Relaxed structures: Al3B3N5Sb

Hydrostatic pressure was applied to Al3B3N5Sb. The atoms and the lattice relaxed at each pressure.

Al3B3N5Sb (Cm), unstable to distortion according to a learned potential, relaxed in LDA (SIESTA):
{"group": "Cm", "cell": {"a": 15.074, "b": 2.843, "c": 10.44, "beta": 130.0}, "sites": [["Al", "2a", 0.0174, 0, 0.1503], ["Al", "2a", 0.2443, 0.5, 0.2747], ["Al", "2a", 0.3331, 0, 0.9019], ["B", "2a", 0.1281, 0.5, 0.7549], ["B", "2a", 0.3762, 0, 0.2096], ["B", "2a", 0.4395, 0.5, 0.795], ["N", "2a", 0.1628, 0, 0.2398], ["N", "2a", 0.1765, 0, 0.7853], ["N", "2a", 0.3465, 0.5, 0.2343], ["N", "2a", 0.4039, 0.5, 0.8898], ["N", "2a", 0.4366, 0, 0.1411], ["Sb", "2a", 0.4351, 0, 0.6232]]}

Al3B3N5Sb (Cm), at 2.5 GPa, relaxed in r2SCAN+D3(BJ) (VASP):
{"group": "Cm", "cell": {"a": 14.885, "b": 2.848, "c": 9.583, "beta": 129.13}, "sites": [["Al", "2a", 0.014, 0, 0.8497], ["Al", "2a", 0.2325, 0.5, 0.174], ["Al", "2a", 0.3407, 0, 0.7906], ["B", "2a", 0.1365, 0.5, 0.5519], ["B", "2a", 0.3491, 0, 0.5066], ["B", "2a", 0.4711, 0.5, 0.1196], ["N", "2a", 0.1606, 0, 0.0386], ["N", "2a", 0.1834, 0, 0.6205], ["N", "2a", 0.3117, 0.5, 0.4191], ["N", "2a", 0.4165, 0.5, 0.9377], ["N", "2a", 0.4276, 0, 0.7048], ["Sb", "2a", 0.4563, 0, 0.2868]]}

Al3B3N5Sb (Cm), at 2.5 GPa, relaxed in rev-vdW-DF2 (VASP):
{"group": "Cm", "cell": {"a": 14.272, "b": 2.863, "c": 9.218, "beta": 125.45}, "sites": [["Al", "2a", 0.1599, 0.5, 0.2021], ["Al", "2a", 0.2809, 0, 0.8326], ["Al", "2a", 0.4858, 0.5, 0.1626], ["B", "2a", 0.0158, 0, 0.8735], ["B", "2a", 0.1546, 0.5, 0.4997], ["B", "2a", 0.3611, 0, 0.4371], ["N", "2a", 0.0711, 0.5, 0.3043], ["N", "2a", 0.0828, 0, 0.0599], ["N", "2a", 0.1955, 0, 0.5863], ["N", "2a", 0.3165, 0.5, 0.3682], ["N", "2a", 0.341, 0.5, 0.971], ["Sb", "2a", 0.035, 0.5, 0.7027]]}
